Relaxed structures: Gd2BiO2

Superlattices of Gd2BiO2 and Gd2SbO2 were built with (100) interfaces. Each has n planes of Bi and then n of Sb, and n was varied. Each stands free: its atoms and lattice relaxed, so the two kinds of layer share one in-plane lattice. The two pure crystals are given unstrained, in the same structure.

Gd2BiO2 (I4/mmm), spin-polarized, relaxed in PBEsol:
{"group": "I4/mmm", "cell": {"a": 3.871, "c": 13.489}, "sites": [["Bi", "2a", 0, 0, 0], ["Gd", "4e", 0, 0, 0.334], ["O", "4d", 0, 0.5, 0.25]]}

Gd2BiO2 (I4/mmm), spin-polarized, relaxed in r2SCAN:
{"group": "I4/mmm", "cell": {"a": 3.909, "c": 13.639}, "sites": [["Bi", "2a", 0, 0, 0], ["Gd", "4e", 0, 0, 0.3335], ["O", "4d", 0, 0.5, 0.25]]}

Gd2BiO2 (I4/mmm), spin-polarized, relaxed in HSE06:
{"group": "I4/mmm", "cell": {"a": 3.909, "c": 13.69}, "sites": [["Bi", "2a", 0, 0, 0], ["Gd", "4e", 0, 0, 0.3328], ["O", "4d", 0, 0.5, 0.25]]}

Gd4BiSbO4 (P4/mmm), 1 + 1 superlattice, spin-polarized, relaxed in r2SCAN:
{"group": "P4/mmm", "cell": {"a": 3.894, "c": 13.559}, "sites": [["Bi", "1d", 0.5, 0.5, 0.5], ["Gd", "2g", 0, 0, 0.3285], ["Gd", "2h", 0.5, 0.5, 0.1595], ["O", "4i", 0, 0.5, 0.2456], ["Sb", "1a", 0, 0, 0]]}

Gd4BiSbO4 (P4/mmm), 1 + 1 superlattice, spin-polarized, relaxed in HSE06:
{"group": "P4/mmm", "cell": {"a": 3.894, "c": 13.611}, "sites": [["Bi", "1d", 0.5, 0.5, 0.5], ["Gd", "2g", 0, 0, 0.3271], ["Gd", "2h", 0.5, 0.5, 0.1595], ["O", "4i", 0, 0.5, 0.2452], ["Sb", "1a", 0, 0, 0]]}

Gd4BiSbO4 (Pmmn), 2 + 2 superlattice, spin-polarized, relaxed in r2SCAN:
{"group": "Pmmn", "origin": 2, "cell": {"a": 3.879, "b": 13.546, "c": 7.819}, "sites": [["Bi", "2a", 0.25, 0.25, 0.8765], ["Gd", "4e", 0.25, 0.5838, 0.8731], ["Gd", "4e", 0.25, 0.5854, 0.377], ["O", "4e", 0.25, 0.0005, 0.6243], ["O", "4e", 0.25, 0.5014, 0.1257], ["Sb", "2a", 0.25, 0.25, 0.3739]]}

Gd4BiSbO4 (Pmmn), 2 + 2 superlattice, spin-polarized, relaxed in HSE06:
{"group": "Pmmn", "origin": 2, "cell": {"a": 3.879, "b": 13.595, "c": 7.818}, "sites": [["Bi", "2a", 0.25, 0.25, 0.8766], ["Gd", "4e", 0.25, 0.5831, 0.8731], ["Gd", "4e", 0.25, 0.5847, 0.3769], ["O", "4e", 0.25, 0.0005, 0.6243], ["O", "4e", 0.25, 0.5013, 0.1257], ["Sb", "2a", 0.25, 0.25, 0.3738]]}

Gd2SbO2 (I4/mmm), spin-polarized, relaxed in PBEsol:
{"group": "I4/mmm", "cell": {"a": 3.841, "c": 13.276}, "sites": [["Gd", "4e", 0, 0, 0.3366], ["O", "4d", 0, 0.5, 0.25], ["Sb", "2a", 0, 0, 0]]}

Gd2SbO2 (I4/mmm), spin-polarized, relaxed in r2SCAN:
{"group": "I4/mmm", "cell": {"a": 3.881, "c": 13.447}, "sites": [["Gd", "4e", 0, 0, 0.3357], ["O", "4d", 0, 0.5, 0.25], ["Sb", "2a", 0, 0, 0]]}

Gd2SbO2 (I4/mmm), spin-polarized, relaxed in HSE06:
{"group": "I4/mmm", "cell": {"a": 3.88, "c": 13.493}, "sites": [["Gd", "4e", 0, 0, 0.335], ["O", "4d", 0, 0.5, 0.25], ["Sb", "2a", 0, 0, 0]]}
